Computed properties of FePtNi4 (C2/m)

This crystal was derived from FePdNi4 (C2/m) by replacing Pd by Pt.

VASP relaxed the cell in PBEsol, with PBE PAW potentials (Fe, Ni, Pt), a 450 eV cutoff, Gaussian smearing of 0.1 eV. That geometry also served for r2SCAN (VASP) and MVS (VASP). A copy was also relaxed with the machine-learned potential MACE-MPA-0.

Computing times, on virtual CPUs of a shared Intel Xeon server
Method | k-points | One run
PBEsol (VASP) | 12×12×8 | not given
r2SCAN (VASP) | 12×12×8 | not given
MVS (VASP) | 12×12×8 | not given
MACE-MPA-0 | n/a | under 1 s on 1 CPU
PBEsol+DMFT (w2dynamics) | 10×10×8 | 9.3 min on 16 CPUs
One run is the wall time to compute the 6-atom cell from scratch, at fixed geometry with those k-points, plus any analysis of its bands, orbitals and charges, which differs between methods. DMFT's k-points and times are for primitive cells, which can have fewer atoms, and one run covers its bands and all the iterations of its loop.

MVS is the meta-GGA “made very simple”, a forerunner of SCAN. The density of states is a broadened average over interpolated bands, and can be 20% or more from the value at the Fermi level itself. The spins were started parallel, and another order may lie lower.

The crystal is monoclinic (C2/m). Its primitive cell in fractional coordinates:
a, b, c = 4.357, 4.357, 5.086 Å; α, β, γ = 106.9°, 106.9°, 48.24°
Fe 0 0 0
Ni 0.3295 0.3295 0.1592
Ni 0.6705 0.6705 0.8408
Ni 0.3355 0.3355 0.6776
Ni 0.6645 0.6645 0.3224
Pt 0 0 0.5

At 0 K, MACE-MPA-0 finds no imaginary vibration in a supercell of 48 atoms.

Property | Method and value
Formation energy (eV/atom) | PBEsol gives −0.105, MACE-MPA-0 gives −0.106
Spin moment per atom (μB) | PBEsol gives 0.94, r2SCAN gives 1.04, MVS gives 1.06
Volume per atom (Å³) | PBEsol gives 11.38, MACE-MPA-0 gives 11.97
Bulk modulus (GPa) | MACE-MPA-0 gives 212
Density of states at E_F (states/eV per atom) | PBEsol gives 0.84, r2SCAN gives 0.64, MVS gives 0.77

It has no band gap in PBEsol, and the states at the Fermi level are mainly Ni d. Dynamical mean-field theory (PBEsol+DMFT in w2dynamics; U = 6.6 eV and J = 0.82 eV on Fe d; U = 8.5 eV and J = 0.93 eV on Ni d) describes the paramagnet at 600 K. Such results depend on U and J. The paramagnet is a bad metal, in which d electrons of Fe scatter too strongly to form quasiparticles, so it has no mass enhancement. It has unscreened d moments of up to 2.6 μB.